Ti3Co3Ni2Al2 (C2/m)

This crystal was built from Ti3Co3Pt2Al2 (C2/m; itself made from TiCo by substitution) by replacing Pt by Ni.

Method
The geometry is from r2SCAN (VASP, 450 eV cutoff) under symmetry constraints. Single-point runs followed with GAM (VASP). Values from PBEsol (VASP) and the machine-learned potential PET-OMat-S follow a separate relaxation.

Computing times, on virtual CPUs of a shared AMD EPYC server
Method | k-points | One run
r2SCAN (VASP) | 8×8×6 | not given
r2SCAN (GPAW) | 8×8×6 | 14 min on 8 CPUs
PBEsol (VASP) | 8×8×6 | not given
GAM (VASP) | 8×8×6 | not given
PET-OMat-S | n/a | under 1 s on 1 CPU
PBEsol+DMFT (w2dynamics) | 8×8×8 | not given
One run is the wall time to compute the 10-atom cell from scratch, at fixed geometry with those k-points, plus any analysis of its bands, orbitals and charges, which differs between methods. DMFT's k-points and times are for primitive cells, which can have fewer atoms, and one run covers its bands and all the iterations of its loop.

The properties listed below are for a state with no moment on Co or Ni. GAM is a nonseparable gradient functional of the Minnesota family, made for molecules, including those with transition metals. The density of states is a broadened average over interpolated bands, and can be 20% or more from the value at the Fermi level itself.

Structure
data_Ti3Co3Ni2Al2
_symmetry_space_group_name_H-M 'C2/m'
_symmetry_Int_Tables_number 12
_cell_length_a 12.393
_cell_length_b 4.102
_cell_length_c 5.081
_cell_angle_alpha 90
_cell_angle_beta 105.52
_cell_angle_gamma 90
loop_
_atom_site_label
_atom_site_fract_x
_atom_site_fract_y
_atom_site_fract_z
Al1 0.2006 0 0.3087
Ti1 0.3935 0 0.0881
Ti2 0 0 0.5
Co1 0.8065 0 0.1923
Co2 0 0 0
Ni1 0.3968 0 0.5939

Properties
Formation energy (eV/atom): r2SCAN gives −0.477, PBEsol gives −0.539, PET-OMat-S gives −0.502
Volume per atom (Å³): r2SCAN gives 12.45, PBEsol gives 12.28, PET-OMat-S gives 12.75
Bulk modulus (GPa): PET-OMat-S gives 161
Density of states within 0.4 eV of E_F (states/eV per atom): r2SCAN gives 0.77, PBEsol gives 0.83, GAM gives 0.87

It has no band gap in r2SCAN, and the states at the Fermi level are mainly Co d, Ni d and Ti d. The force field EAM has no result, as it relaxes the crystal to another structure. Dynamical mean-field theory (PBEsol+DMFT in w2dynamics; U = 7.3 eV and J = 0.88 eV on Co d; U = 8.5 eV and J = 0.93 eV on Ni d; U = 3.7 eV and J = 0.57 eV on Ti d) describes the paramagnet at 600 K. Such results depend on U and J. The paramagnet is a Fermi liquid. It has a mass enhancement of 1.4 and no large unscreened d moment.

Stability
At 0 K, PET-OMat-S finds no imaginary vibration in a supercell of 80 atoms.